Relaxed structures: MgTe

Films of MgTe with (11-20) faces were cut to different thicknesses. Each has the bulk's composition, and bare surfaces. The in-plane lattice was held at the bulk's, and all atoms relaxed.

The (11-20) surface of MgTe (P63mc), 6.8 Å film, relaxed in r2SCAN (VASP):
12
Lattice="7.4522 0 0 0 7.9195 0 0 0 17.5622" pbc="T T F"
Te 2.747 1.479 6.342
Te 6.473 6.441 6.342
Mg 0.152 0.921 6.921
Mg 3.878 6.998 6.921
Mg 3.527 2.596 8.781
Te 6.399 2.601 8.781
Te 2.673 5.319 8.781
Mg 7.254 5.324 8.781
Mg 0.152 0.921 10.641
Mg 3.878 6.998 10.641
Te 2.747 1.479 11.22
Te 6.473 6.441 11.22

The (11-20) surface of MgTe (P63mc), 9.1 Å film, relaxed in r2SCAN (VASP):
16
Lattice="7.4522 0 0 0 7.9195 0 0 0 19.8434" pbc="T T F"
Te 2.758 1.442 6.301
Te 6.485 6.477 6.301
Mg 0.214 0.881 7.067
Mg 3.94 7.039 7.067
Mg 3.58 2.637 8.643
Mg 7.306 5.283 8.643
Te 6.415 2.611 8.835
Te 2.689 5.309 8.835
Te 2.689 1.349 11.008
Te 6.415 6.571 11.008
Mg 7.306 1.323 11.2
Mg 3.58 6.597 11.2
Mg 3.94 3.079 12.776
Mg 0.214 4.841 12.776
Te 6.485 2.517 13.542
Te 2.758 5.402 13.542

The (11-20) surface of MgTe (P63mc), 11.4 Å film, relaxed in r2SCAN (VASP):
20
Lattice="7.4522 0 0 0 7.9195 0 0 0 22.1245" pbc="T T F"
Te 2.79 1.459 6.325
Te 6.516 6.461 6.325
Mg 0.233 0.886 7.022
Mg 3.959 7.034 7.022
Mg 3.596 2.624 8.699
Mg 7.322 5.296 8.699
Te 6.427 2.625 8.768
Te 2.701 5.294 8.768
Te 2.71 1.342 11.062
Mg 7.342 1.323 11.062
Mg 3.616 6.596 11.062
Te 6.436 6.578 11.062
Mg 3.596 2.624 13.426
Te 6.427 2.625 13.357
Te 2.701 5.294 13.357
Mg 7.322 5.296 13.426
Mg 0.233 0.886 15.103
Mg 3.959 7.034 15.103
Te 2.79 1.459 15.799
Te 6.516 6.461 15.799

The (11-20) surface of MgTe (P63mc), 13.7 Å film, relaxed in r2SCAN (VASP):
24
Lattice="7.4522 0 0 0 7.9195 0 0 0 24.4056" pbc="T T F"
Te 2.801 1.45 6.308
Te 6.527 6.47 6.308
Mg 0.25 0.884 7.039
Mg 3.976 7.036 7.039
Mg 3.617 2.634 8.664
Mg 7.343 5.285 8.664
Te 6.445 2.621 8.795
Te 2.719 5.299 8.795
Te 2.711 1.327 11.006
Te 6.438 6.592 11.006
Mg 7.352 1.325 11.112
Mg 3.626 6.595 11.112
Mg 3.626 2.635 13.293
Mg 7.352 5.285 13.293
Te 6.438 2.632 13.399
Te 2.711 5.287 13.399
Te 2.719 1.339 15.61
Te 6.445 6.581 15.61
Mg 7.343 1.326 15.741
Mg 3.617 6.594 15.741
Mg 3.976 3.076 17.366
Mg 0.25 4.843 17.366
Te 6.527 2.51 18.098
Te 2.801 5.41 18.098

The (11-20) surface of MgTe (P63mc), 13.7 Å film, relaxed in PBEsol (VASP):
24
Lattice="7.4138 0 0 0 7.9013 0 0 0 24.4056" pbc="T T F"
Te 2.799 1.46 6.302
Te 6.506 6.441 6.302
Mg 0.28 0.845 7.107
Mg 3.987 7.056 7.107
Mg 3.586 2.632 8.664
Mg 7.293 5.269 8.664
Te 6.406 2.61 8.814
Te 2.699 5.291 8.814
Te 2.687 1.321 10.994
Te 6.394 6.58 10.994
Mg 7.298 1.326 11.129
Mg 3.591 6.576 11.129
Mg 3.591 2.625 13.277
Mg 7.298 5.276 13.277
Te 6.394 2.63 13.412
Te 2.687 5.272 13.412
Te 2.699 1.34 15.592
Te 6.406 6.561 15.592
Mg 7.293 1.319 15.742
Mg 3.586 6.583 15.742
Mg 3.987 3.106 17.299
Mg 0.28 4.795 17.299
Te 6.506 2.49 18.103
Te 2.799 5.411 18.103
